Crystal record: Sc5Y3N8 (P4mm)

This crystal was derived from Sc5Al3N8 (P4mm; itself made from ScN by substitution) by replacing Al by Y.

The geometry is from HSE06 (our DFT code, 420 eV cutoff) under symmetry constraints. Values from r2SCAN (our DFT code) and the machine-learned potential PET-MAD-S 1.6 follow a separate relaxation.

Computing times, on virtual CPUs of a shared AMD EPYC server
Method | k-points | One run
HSE06 (our DFT code) | 6×6×3 | 49 s on 4 CPUs
r2SCAN (our DFT code) | 6×6×3 | 72 s on 1 CPU
r2SCAN+D3(BJ)-ATM (our DFT code) | 6×6×3 | 36 s on 1 CPU
DD-RSH-CAM (VASP) | 3×3×2 | not given
PET-MAD-S 1.6 | n/a | under 1 s on 1 CPU
One run is the wall time to compute the 16-atom cell from scratch, at fixed geometry with those k-points, plus any analysis of its bands, orbitals and charges, which differs between methods. One run of DD-RSH-CAM (VASP) leaves out the run for its permittivity.

The crystal is tetragonal (P4mm). Its primitive cell in extended XYZ format, in Å:
16
Lattice="4.6661 0 0 0 4.6661 0 0 0 9.2686" pbc="T T T"
N 2.333 0 7.051
N 2.333 2.333 4.746
N 0 2.333 2.203
N 2.333 0 2.203
N 0 0 9.242
N 2.333 2.333 9.19
N 0 2.333 7.051
N 0 0 4.591
Y 2.333 0 4.679
Y 0 2.333 4.679
Y 2.333 2.333 2.246
Sc 0 2.333 9.236
Sc 0 0 7.071
Sc 0 0 2.23
Sc 2.333 0 9.236
Sc 2.333 2.333 7.033

Y has 6 N at 2.32 to 2.50 Å; Sc has 6 N at 2.16 to 2.48 Å.

Band gap (eV): HSE06 gives 0.99, r2SCAN gives 0.43
Formation energy (eV/atom): HSE06 gives −1.929, r2SCAN gives −2.044, PET-MAD-S 1.6 gives −2.075
Volume per atom (Å³): HSE06 gives 12.61, r2SCAN gives 12.72, PET-MAD-S 1.6 gives 12.68
Bulk modulus (GPa): PET-MAD-S 1.6 gives 163
Harmonic-mean electron mass (m_e): r2SCAN gives 0.236
Harmonic-mean hole mass (m_e): r2SCAN gives 0.46

All-electron WC in the program FLEUR disagrees on the band gap, giving 0.00 eV. Local-orbital LDA in the program CP2K disagrees on the band gap, giving 0.00 eV.

At 0 K, PBEsol in our DFT code finds no imaginary vibration at the zone centre.